Computed properties of Mg2Zr2Al (I4/mmm)

This crystal was modelled from Mg2Zr2Zn (I4/mmm) by replacing Zn by Al.

How was it computed?
Structure relaxed by r2SCAN in a DFT program. Relaxed separately: PBEsol and the machine-learned potential MACE-MPA-0.

Computing times, on virtual CPUs of a shared AMD EPYC server
Method | k-points | One run
r2SCAN | 13×13×13 | 64 s on 1 CPU
PBEsol | 13×13×13 | 45 s on 1 CPU
r2SCAN+rVV10+SOC | 13×13×13 | 78 s on 2 CPUs
MACE-MPA-0 | n/a | under 1 s on 1 CPU
One run is the wall time to compute the 5-atom cell from scratch, at fixed geometry with those k-points, plus any analysis of its bands, orbitals and charges, which differs between methods.

The density of states is a broadened average over interpolated bands, and can be 20% or more from the value at the Fermi level itself.

Where are the atoms?
The crystal is tetragonal (I4/mmm). Its primitive cell in fractional coordinates:
a, b, c = 3.038, 3.038, 11.649 Å; α, β, γ = 97.49°, 82.51°, 90°
Mg 0.1962 0.8038 0.6075
Mg 0.8038 0.1962 0.3925
Al 0 0 0
Zr 0.4121 0.5879 0.1757
Zr 0.5879 0.4121 0.8243

What does the calculation predict?
Property | r2SCAN | PBEsol | MACE-MPA-0
Formation energy (eV/atom) | −0.221 | −0.205 | −0.198
Volume per atom (Å³) | 21.14 | 20.64 | 20.89
Bulk modulus (GPa) | n/a | 70 | 66
Density of states at E_F (states/eV per atom) | 0.60 | 0.60 | n/a
Shear modulus (GPa) | n/a | 39 | 38
Debye temperature from elasticity (K) | n/a | 369 | 365
Highest phonon at Γ (cm⁻¹) | 315 | 315 | 275

It has no band gap in r2SCAN, and the states at the Fermi level are mainly Zr d.

What is known of its stability?
At 0 K, r2SCAN finds no imaginary vibration at the zone centre.